Relaxed structures: KNaI2

One point defect at a time was put into KNaI2: K-on-Na antisite; K vacancy. The perfect cell has 28 atoms. Its lattice was held, and the atoms relaxed.

A neutral K-on-Na antisite in KNaI2 (R-3m), 28-atom cell, relaxed in PBEsol (VASP):
{"group": "R-3", "cell": {"a": 12.485, "c": 23.432}, "sites": [["I", "6c", 0, 0, 0.2573], ["I", "18f", 0.0452, 0.2364, 0.4084], ["I", "18f", 0.0533, 0.252, 0.9225], ["K", "3a", 0, 0, 0], ["K", "3b", 0, 0, 0.5], ["K", "18f", 0.0537, 0.2382, 0.1651], ["Na", "18f", 0.0436, 0.2346, 0.6668]]}

A neutral K vacancy in KNaI2 (R-3m), 28-atom cell, spin-polarized, relaxed in PBEsol (VASP):
{"group": "R-3", "cell": {"a": 12.485, "c": 23.432}, "sites": [["I", "6c", 0, 0, 0.2454], ["I", "18f", 0.0484, 0.2372, 0.4246], ["I", "18f", 0.0504, 0.2395, 0.9049], ["K", "18f", 0.0518, 0.2462, 0.666], ["Na", "3b", 0, 0, 0.5], ["Na", "18f", 0.0494, 0.2365, 0.1666]]}
